Crystal record: HfVSi8C10 (Cm)

HfVSi8C10 was modelled from TiSi4C5 (Imm2; itself made from SiC by substitution) by replacing 50% of the Ti by Hf in an ordered pattern, then replacing Ti by V.

VASP relaxed the cell in PBE, with PBE PAW potentials (C, Si, V_sv, Hf_pv), a 520 eV cutoff, Gaussian smearing of 0.1 eV. A copy was also relaxed with the machine-learned potential PET-OMat-S.

Computing times, on virtual CPUs of a shared server
Method | k-points | One run
PBE (VASP) | 6×6×6 | 4.2 min on 12 CPUs
PET-OMat-S | n/a | under 1 s on 1 CPU
One run is the wall time to compute the 20-atom cell from scratch, at fixed geometry with those k-points, plus any analysis of its bands, orbitals and charges, which differs between methods.

The density of states is a broadened average over interpolated bands, and can be 20% or more from the value at the Fermi level itself. The formation energy's elemental references include diamond-cubic C. The spins were started parallel, and another order may lie lower.

Formation energy (eV/atom): PBE gives −0.114, PET-OMat-S gives −0.115
Spin moment per atom (μB): PBE gives 0.05
Volume per atom (Å³): PBE gives 11.16, PET-OMat-S gives 11.12
Bulk modulus (GPa): PET-OMat-S gives 193
Density of states within 0.4 eV of E_F (states/eV per atom): PBE gives 0.15

It has no band gap in PBE, and the states at the Fermi level are mainly V d.

At 0 K, PET-OMat-S finds no imaginary vibration in a supercell of 80 atoms.

data_HfVSi8C10
_symmetry_space_group_name_H-M 'Cm'
_symmetry_Int_Tables_number 8
_cell_length_a 5.459
_cell_length_b 15.94
_cell_length_c 5.457
_cell_angle_alpha 90
_cell_angle_beta 109.88
_cell_angle_gamma 90
loop_
_atom_site_label
_atom_site_fract_x
_atom_site_fract_y
_atom_site_fract_z
C1 0.498 0.2986 0.5045
C2 0.4943 0.1992 0.0023
C3 0.4915 0.3868 0.0076
C4 0.498 0.1051 0.5024
C5 0.5376 0 0.9963
C6 0.0045 0 0.4631
Si1 0.1225 0.2044 0.877
Si2 0.1243 0.2989 0.3756
Si3 0.1245 0.1049 0.3727
Si4 0.1269 0.3959 0.876
Hf1 0.1217 0 0.8793
V1 0.6262 0 0.3748